Trigonal SrGaAs from first principles

This crystal was derived from SrGaSb (P3m1) by replacing Sb by As.

r2SCAN: meta-GGA DFT (VASP), gave the structure
PBEsol: plane-wave DFT (Quantum ESPRESSO), relaxed for itself

Computing times, on virtual CPUs of a shared Intel Xeon server
Method | k-points | One run
r2SCAN (VASP) | 7×7×6 | not given
r2SCAN (GPAW) | 7×7×6 | 50 s on 2 CPUs
PBEsol (Quantum ESPRESSO) | 7×7×6 | not given
GLLB-SC (GPAW) | 7×7×6 | 18 s on 2 CPUs
TASK (GPAW) | 7×7×6 | 29 s on 2 CPUs
HSE06 (VASP) | 4×4×3 | not given
One run is the wall time to compute the 3-atom cell from scratch, at fixed geometry with those k-points, plus any analysis of its bands, orbitals and charges, which differs between methods.

A mobility here is the drift mobility that phonons alone allow, with no impurities, defects or alloy disorder; a Hall mobility can be 0.6 to 2 times that. It is from the Boltzmann equation at the r2SCAN geometry, with bands fitted to a separate HSE06 run and spin–orbit coupling added. The phonons and couplings are PBEsol's, as the program for them takes no meta-GGA. The phonons are adjusted to match the speeds of sound and zone-centre vibrations of r2SCAN (VASP), and PBEsol's permittivity is lowered by a rule tuned to measured ones. In tests with r2SCAN the mobility was 0.7 to 1.2 times the highest measured one for the purest crystals (Si, Ge, GaAs and InP). Across 33 crystals this ratio was typically 1.3, as it was with PBEsol, and between 0.8 and 5 in four cases out of five. A change of under about 10% can be numerical.

The crystal is trigonal (P3m1). Its primitive cell in extended XYZ format, in Å:
3
Lattice="4.1774 0 0 -2.0887 3.6177 0 0 0 5.168" pbc="T T T"
Ga 0 2.412 1.971
Sr 0 0 5.028
As 2.089 1.206 3.02

Property | Method and value
Band gap (eV) | r2SCAN gives 0.42, PBEsol gives 0.18
Formation energy (eV/atom) | r2SCAN gives −0.845, PBEsol gives −0.718
Volume per atom (Å³) | r2SCAN gives 26.03, PBEsol gives 25.25
Electron mobility at 300 K (mean over directions), in cm²/(V s) | r2SCAN gives 80.5

In r2SCAN the gap is indirect; the valence edge is mainly As p and Ga s. TASK in the program GPAW disagrees on the band gap, giving 0.76 eV. GLLB-SC in the program GPAW disagrees on the band gap, giving 0.73 eV.

At 0 K, r2SCAN finds no imaginary vibration at the zone centre.